CuAlOSe (P4/nmm)

The starting structure is a calculated one from the Open Quantum Materials Database.

VASP relaxed the cell in r2SCAN+rVV10, with PBE PAW potentials (O, Al, Cu, Se), a 520 eV cutoff, Gaussian smearing of 0.1 eV. That geometry also served for the hybrid HSE06 (VASP) and RPA@r2SCAN (VASP). A copy was also relaxed with rev-vdW-DF2 (VASP).

Computing times, on virtual CPUs of a shared Intel Xeon server
Method | k-points | One run
r2SCAN+rVV10 (VASP) | 10×10×4 | 5.4 min on 2 CPUs
rev-vdW-DF2 (VASP) | 10×10×4 | 2.1 min on 1 CPU
OFR2 (VASP) | 10×10×4 | 3.6 min on 1 CPU
r2SCAN (VASP) | 10×10×4 | 9 min on 1 CPU
HSE06 (VASP) | 8×8×4 | 6.7 min on 16 CPUs
RPA@r2SCAN (VASP) | n/a | 2.2 h on 16 CPUs
One run is the wall time to compute the 8-atom cell from scratch, at fixed geometry with those k-points, plus any analysis of its bands, orbitals and charges, which differs between methods. HSE06 (VASP) takes its exact exchange from every second k-point along each axis. The RPA's time for a cell covers about twenty starts of its program, on the primitive cell and several k-meshes, which count as one run.

A machine-learned potential finds that this structure, once disturbed, distorts and gains at least 200 meV per atom. The RPA's numerical error is about 5 meV per atom in a crystal with a clear gap and 15 in one without, or at times three times that, so it doesn't resolve smaller differences. HSE06 tends to make a metal's bands too wide and its moments too large, so a GGA is often nearer to measurement. The density of states is a broadened average over interpolated bands, and can be 20% or more from the value at the Fermi level itself.

The crystal is tetragonal (P4/nmm). Its primitive cell in extended XYZ format, in Å:
8
Lattice="3.5119 0 0 0 3.5119 0 0 0 8.7116" pbc="T T T"
O 0 0 4.356
O 1.756 1.756 4.356
Al 1.756 0 3.556
Al 0 1.756 5.156
Cu 0 0 0
Cu 1.756 1.756 0
Se 1.756 0 6.949
Se 0 1.756 1.763

Property | r2SCAN+rVV10 | HSE06 | rev-vdW-DF2 | RPA@r2SCAN
Formation energy (eV/atom) | −1.281 | n/a | −1.221 | −1.312
Volume per atom (Å³) | 13.43 | n/a | 13.76 | n/a
Density of states at E_F (states/eV per atom) | 0.20 | 0.10 | 0.26 | n/a

It has no band gap in r2SCAN+rVV10. It has none in HSE06 either.